Relaxed structures: Pt3In7

In Pt3In7, one In atom in 28 (4-fold site) was replaced by Mg, Ag or Cd. All runs used one cell of 40 atoms, in which the atoms and the lattice relaxed.

Pt3In7 (Im-3m), relaxed in PBEsol (VASP):
{"group": "Im-3m", "cell": {"a": 9.448}, "sites": [["In", "12d", 0, 0.25, 0.5], ["In", "16f", 0.1633, 0.1633, 0.1633], ["Pt", "12e", 0, 0, 0.3455]]}

Mg substituting for In (4-fold site) in Pt3In7 (Im-3m), 1 in 28, relaxed in PBEsol (VASP):
{"group": "P-4m2", "cell": {"a": 9.426, "c": 9.456}, "sites": [["In", "1a", 0, 0, 0], ["In", "1b", 0.5, 0.5, 0], ["In", "1d", 0, 0, 0.5], ["In", "4j", 0, 0.2501, 0.7499], ["In", "4k", 0.2517, 0.5, 0.7439], ["In", "8l", 0.1631, 0.3371, 0.0857], ["In", "8l", 0.1645, 0.3371, 0.4119], ["Mg", "1c", 0.5, 0.5, 0.5], ["Pt", "2g", 0, 0.5, 0.5935], ["Pt", "2g", 0, 0.5, 0.9018], ["Pt", "4j", 0, 0.1552, 0.2501], ["Pt", "4k", 0.3461, 0.5, 0.2495]]}

Ag substituting for In (4-fold site) in Pt3In7 (Im-3m), 1 in 28, relaxed in PBEsol (VASP):
{"group": "P-4m2", "cell": {"a": 9.423, "c": 9.458}, "sites": [["Ag", "1c", 0.5, 0.5, 0.5], ["In", "1a", 0, 0, 0], ["In", "1b", 0.5, 0.5, 0], ["In", "1d", 0, 0, 0.5], ["In", "4j", 0, 0.2506, 0.7492], ["In", "4k", 0.2548, 0.5, 0.7339], ["In", "8l", 0.1619, 0.3372, 0.0833], ["In", "8l", 0.1655, 0.3371, 0.4097], ["Pt", "2g", 0, 0.5, 0.5901], ["Pt", "2g", 0, 0.5, 0.8981], ["Pt", "4j", 0, 0.155, 0.2499], ["Pt", "4k", 0.3439, 0.5, 0.2443]]}

Cd substituting for In (4-fold site) in Pt3In7 (Im-3m), 1 in 28, relaxed in PBEsol (VASP):
{"group": "P-4m2", "cell": {"a": 9.433, "c": 9.465}, "sites": [["Cd", "1c", 0.5, 0.5, 0.5], ["In", "1a", 0, 0, 0], ["In", "1b", 0.5, 0.5, 0], ["In", "1d", 0, 0, 0.5], ["In", "4j", 0, 0.2502, 0.7496], ["In", "4k", 0.252, 0.5, 0.7441], ["In", "8l", 0.1628, 0.3368, 0.0852], ["In", "8l", 0.1644, 0.3369, 0.4117], ["Pt", "2g", 0, 0.5, 0.5932], ["Pt", "2g", 0, 0.5, 0.9018], ["Pt", "4j", 0, 0.1549, 0.2499], ["Pt", "4k", 0.3445, 0.5, 0.2469]]}

Cd substituting for In (4-fold site) in Pt3In7 (Im-3m), 1 in 28, relaxed in r2SCAN (VASP):
{"group": "P-4m2", "cell": {"a": 9.497, "c": 9.536}, "sites": [["Cd", "1c", 0.5, 0.5, 0.5], ["In", "1a", 0, 0, 0], ["In", "1b", 0.5, 0.5, 0], ["In", "1d", 0, 0, 0.5], ["In", "4j", 0, 0.2503, 0.7495], ["In", "4k", 0.2521, 0.5, 0.7446], ["In", "8l", 0.1627, 0.3368, 0.0853], ["In", "8l", 0.1643, 0.3369, 0.4116], ["Pt", "2g", 0, 0.5, 0.5928], ["Pt", "2g", 0, 0.5, 0.9023], ["Pt", "4j", 0, 0.1554, 0.25], ["Pt", "4k", 0.3439, 0.5, 0.2464]]}
